Relaxed structures: SrSi2

Films of SrSi2 with (001) faces were cut to different thicknesses. Each has the bulk's composition, and bare surfaces. The in-plane lattice was held at the bulk's, and all atoms relaxed.

SrSi2 (P4332), relaxed in WC (SIESTA):
{"group": "P4_332", "cell": {"a": 6.518}, "sites": [["Si", "8c", 0.0767, 0.5767, 0.9233], ["Sr", "4a", 0.125, 0.125, 0.125]]}

The (001) surface of SrSi2 (P4332), 4.9 Å film, relaxed in PBEsol (Quantum ESPRESSO):
9
Lattice="6.4855 0 0 0 6.4855 0 0 0 16.8684" pbc="T T F"
Si 2.359 5.389 6.687
Sr 0.657 2.712 6.855
Si 3.801 3.65 7.3
Si 0.454 5.973 7.88
Sr 4.155 0.709 8.434
Si 5.376 4.41 8.989
Si 1.214 1.063 9.568
Sr 2.152 4.207 10.013
Si 5.961 2.505 10.182

The (001) surface of SrSi2 (P4332), 4.9 Å film, relaxed in WC (SIESTA):
9
Lattice="6.5179 0 0 0 6.5179 0 0 0 16.8684" pbc="T T F"
Si 2.378 5.419 6.654
Sr 0.654 2.732 6.864
Si 3.822 3.653 7.282
Si 0.453 6.008 7.864
Sr 4.176 0.712 8.434
Si 5.398 4.435 9.005
Si 1.235 1.067 9.587
Sr 2.156 4.235 10.004
Si 5.987 2.511 10.214

The (001) surface of SrSi2 (P4332), 6.5 Å film, relaxed in PBEsol (Quantum ESPRESSO):
12
Lattice="6.4855 0 0 0 6.4855 0 0 0 18.4907" pbc="T T F"
Si 2.332 5.457 6.691
Sr 0.823 2.574 6.79
Si 3.742 3.654 7.2
Si 0.468 5.907 8.012
Sr 4.187 0.839 8.463
Si 5.365 4.268 8.83
Si 1.12 1.025 9.661
Sr 2.298 4.082 10.027
Si 6.018 2.664 10.479
Si 2.744 0.411 11.291
Sr 5.663 5.817 11.7
Si 4.154 2.215 11.8

The (001) surface of SrSi2 (P4332), 6.5 Å film, relaxed in WC (SIESTA):
12
Lattice="6.5179 0 0 0 6.5179 0 0 0 18.4907" pbc="T T F"
Si 2.351 5.478 6.654
Sr 0.808 2.609 6.797
Si 3.772 3.649 7.17
Si 0.479 5.943 8
Sr 4.196 0.832 8.46
Si 5.385 4.302 8.83
Si 1.133 1.043 9.66
Sr 2.322 4.091 10.03
Si 6.038 2.684 10.491
Si 2.746 0.39 11.321
Sr 5.71 5.868 11.693
Si 4.167 2.219 11.837

The (001) surface of SrSi2 (P4332), 8.1 Å film, relaxed in PBEsol (Quantum ESPRESSO):
15
Lattice="6.4855 0 0 0 6.4855 0 0 0 20.1129" pbc="T T F"
Si 2.269 5.338 6.603
Sr 0.724 2.609 6.833
Si 3.815 3.65 7.175
Si 0.525 5.944 8.039
Sr 4.089 0.73 8.347
Si 5.352 4.375 8.846
Si 1.064 1.074 9.713
Sr 2.406 4.027 10.056
Si 5.938 2.686 10.4
Si 2.753 0.488 11.267
Sr 5.594 5.711 11.766
Si 4.322 2.147 12.074
Si 2.028 5.436 12.938
Sr 0.988 2.346 13.28
Si 3.717 3.89 13.51

The (001) surface of SrSi2 (P4332), 8.1 Å film, relaxed in WC (SIESTA):
15
Lattice="6.5179 0 0 0 6.5179 0 0 0 20.1129" pbc="T T F"
Si 2.291 5.37 6.568
Sr 0.717 2.638 6.834
Si 3.84 3.647 7.151
Si 0.528 5.972 8.02
Sr 4.109 0.73 8.343
Si 5.371 4.4 8.846
Si 1.071 1.082 9.705
Sr 2.419 4.048 10.056
Si 5.97 2.701 10.408
Si 2.77 0.483 11.267
Sr 5.619 5.738 11.77
Si 4.342 2.158 12.093
Si 2.017 5.469 12.962
Sr 1.009 2.346 13.279
Si 3.741 3.92 13.545

The (001) surface of SrSi2 (P4332), 9.7 Å film, relaxed in PBEsol (Quantum ESPRESSO):
18
Lattice="6.4855 0 0 0 6.4855 0 0 0 21.7352" pbc="T T F"
Si 2.281 5.351 6.618
Sr 0.761 2.557 6.823
Si 3.774 3.621 7.169
Si 0.486 5.938 7.998
Sr 4.085 0.732 8.391
Si 5.331 4.327 8.82
Si 1.081 1.037 9.722
Sr 2.342 4.087 9.999
Si 5.99 2.686 10.393
Si 2.747 0.557 11.342
Sr 5.585 5.642 11.737
Si 4.324 2.205 12.013
Si 2.088 5.402 12.916
Sr 0.842 2.511 13.344
Si 3.729 3.791 13.737
Si 0.531 6.108 14.566
Sr 4.004 0.686 14.912
Si 5.523 4.377 15.117

The (001) surface of SrSi2 (P4332), 9.7 Å film, relaxed in WC (SIESTA):
18
Lattice="6.5179 0 0 0 6.5179 0 0 0 21.7352" pbc="T T F"
Si 2.296 5.367 6.575
Sr 0.741 2.589 6.821
Si 3.805 3.613 7.137
Si 0.493 5.963 7.978
Sr 4.101 0.725 8.376
Si 5.345 4.354 8.82
Si 1.088 1.044 9.713
Sr 2.362 4.1 9.996
Si 6.027 2.704 10.399
Si 2.768 0.555 11.336
Sr 5.621 5.677 11.739
Si 4.347 2.215 12.023
Si 2.086 5.423 12.916
Sr 0.842 2.534 13.36
Si 3.752 3.814 13.757
Si 0.547 6.164 14.598
Sr 4 0.67 14.914
Si 5.555 4.41 15.161
